Relaxed structures: InGaAl2O6

One point defect at a time was put into InGaAl2O6: O vacancy (next to 3 Al); Al vacancy (6-fold site). The perfect cell has 30 atoms. Its lattice was held, and the atoms relaxed.

A neutral O vacancy (next to 3 Al) in InGaAl2O6 (Cm), 30-atom cell, relaxed in PBEsol (VASP):
29
Lattice="1.3532 -3.074 -5.6991 4.8184 -1.537 5.7406 -6.1716 -4.611 -0.0415" pbc="T T T"
O 0.729 -4.595 -4.358
In -3.404 -6.153 -3.881
O -1.277 -6.144 -3.158
O -3.372 -4.612 -2.349
O 2.832 -3.075 -2.28
Al -1.458 -7.59 -1.827
Al -1.473 -4.608 -1.79
O 0.403 -4.614 -1.507
O 0.384 -1.539 -1.488
Ga -4.832 -4.613 -1.179
Ga 1.354 -6.147 -1.143
Ga 1.348 -3.077 -1.14
O -1.737 -6.115 -0.658
O -1.733 -3.099 -0.67
O -4.155 -4.615 0.513
O 2.007 -6.158 0.551
O 1.998 -3.062 0.559
Al 4.601 -4.613 1.011
Al -1.524 -6.149 1.123
Al -1.507 -3.062 1.1
O -0.645 -7.693 1.357
O -0.634 -4.609 1.387
In 1.445 -4.616 1.855
In 1.43 -1.53 1.879
O -2.63 -6.149 2.611
O 3.549 -4.621 2.576
O 1.479 -3.074 3.41
Al 3.372 -3.179 3.879
O -0.974 -4.61 4.226
